Y6Co4AgAu (I4/mmm)

Y6Co4AgAu was built from Y3Ru2Au (P4/mmm) by replacing Ru by Cu, then replacing 50% of the Au by Ag in an ordered pattern, then replacing Cu by Co.

The geometry is from PBEsol (420 eV cutoff) under symmetry constraints. Values from the hybrid HSE06 and the machine-learned potential MACE-MPA-0 follow a separate relaxation.

Computing times, on virtual CPUs of a shared AMD EPYC server
Method | k-points | One run
PBEsol | 7×7×7 | 1.9 min on 1 CPU
r2SCAN | 7×7×7 | 61 s on 2 CPUs
HSEsol | 7×7×7 | 79 s on 16 CPUs
HSE06 | 7×7×7 | 92 s on 16 CPUs
MACE-MPA-0 | n/a | under 1 s on 1 CPU
PBEsol+DMFT (w2dynamics) | 8×8×8 | not given
One run is the wall time to compute the 12-atom cell from scratch, at fixed geometry with those k-points, plus any analysis of its bands, orbitals and charges, which differs between methods. DMFT's k-points and times are for primitive cells, which can have fewer atoms, and one run covers its bands and all the iterations of its loop.

HSE06 tends to make a metal's bands too wide and its moments too large, so a GGA is often nearer to measurement. Bulk Y6Co4AgAu was computed with parallel spins. At its relaxed geometry under PBEsol, the lower of two antiparallel starts ends within 15 meV per magnetic atom, so the true order is left open.

The crystal is tetragonal (I4/mmm). Its primitive cell in extended XYZ format, in Å:
12
Lattice="-3.3274 3.3274 0 -3.3274 -3.3274 0 3.3274 0 10.5321" pbc="T T T"
Y 0 0 0
Y -3.327 0 0
Y 0 0 3.278
Y -3.327 0 3.278
Y 0 0 7.255
Y -3.327 0 7.255
Co -1.664 -1.664 1.688
Co -1.664 1.664 1.667
Co -1.664 -1.664 8.844
Co -1.664 1.664 8.865
Ag -1.664 -1.664 5.266
Au -1.664 1.664 5.266

Property | PBEsol | HSE06 | MACE-MPA-0
Formation energy (eV/atom) | −0.273 | n/a | −0.289
Spin moment per atom (μB) | 0.13 | 0.27 | n/a
Volume per atom (Å³) | 19.43 | n/a | 20.59
Bulk modulus (GPa) | 91 | n/a | 78

It has no band gap in PBEsol, and the states at the Fermi level are mainly Y d and Co d. It has none in HSEsol or HSE06 either. Dynamical mean-field theory (PBEsol+DMFT in w2dynamics; U = 7.3 eV and J = 0.88 eV on Co d) describes the paramagnet at 600 K. Such results depend on U and J. The paramagnet is a Fermi liquid. It has a mass enhancement of 1.6 and no large unscreened d moment.

At 0 K, PBEsol finds no imaginary vibration at the zone centre.